Relaxed structures: In2AlGaO6

The amount of Zn in In2AlGaO6 was varied, by putting it in place of one In atom (site 2 of 2) in cells of 40 and 20 atoms. In each cell the atoms and the lattice relaxed.

Zn substituting for In (site 2 of 2) in In2AlGaO6 (R3), 12.5% Zn, spin-polarized, relaxed in PBEsol (VASP):
{"group": "R3", "cell": {"a": 10.376, "c": 13.569}, "sites": [["Al", "3a", 0, 0, 0.1524], ["Al", "9b", 0.003, 0.5014, 0.1481], ["Ga", "3a", 0, 0, 0.6461], ["Ga", "9b", 0.1695, 0.8302, 0.9805], ["In", "3a", 0, 0, 0.8664], ["In", "9b", 0.1671, 0.3343, 0.7009], ["In", "9b", 0.1676, 0.3354, 0.1982], ["O", "9b", 0.0283, 0.6701, 0.08], ["O", "9b", 0.029, 0.1702, 0.0806], ["O", "9b", 0.0322, 0.3551, 0.5768], ["O", "9b", 0.0335, 0.8551, 0.5782], ["O", "9b", 0.1433, 0.6758, 0.5772], ["O", "9b", 0.148, 0.4777, 0.079], ["O", "9b", 0.1534, 0.1346, 0.2439], ["O", "9b", 0.1644, 0.0262, 0.7466], ["Zn", "3a", 0, 0, 0.3645]]}

Zn substituting for In (site 2 of 2) in In2AlGaO6 (R3), 25% Zn, spin-polarized, relaxed in PBEsol (VASP):
20
Lattice="5.1638 0 0 -2.5819 -4.472 0 2.5819 1.4907 -9.0384" pbc="T T T"
Zn 5.164 0 -8.639
O 3.52 -2.798 -7.974
O 0.981 -1.649 -7.974
O 3.245 -0.025 -7.974
Al 0 -2.981 -7.05
In 2.582 -1.491 -6.375
O 1.493 -3.162 -5.729
O 4.573 -1.598 -5.729
O 1.679 0.287 -5.729
Ga 5.164 0 -4.811
In 0 -2.981 -4.054
O 3.158 -3.013 -3.42
O 0.976 -1.229 -3.42
O 3.612 -0.231 -3.42
Al 2.582 -1.491 -2.465
In 5.164 0 -1.796
O 1.66 -2.678 -1.201
O 4.071 -1.695 -1.201
O 2.014 -0.098 -1.201
Ga 0 -2.981 -0.226
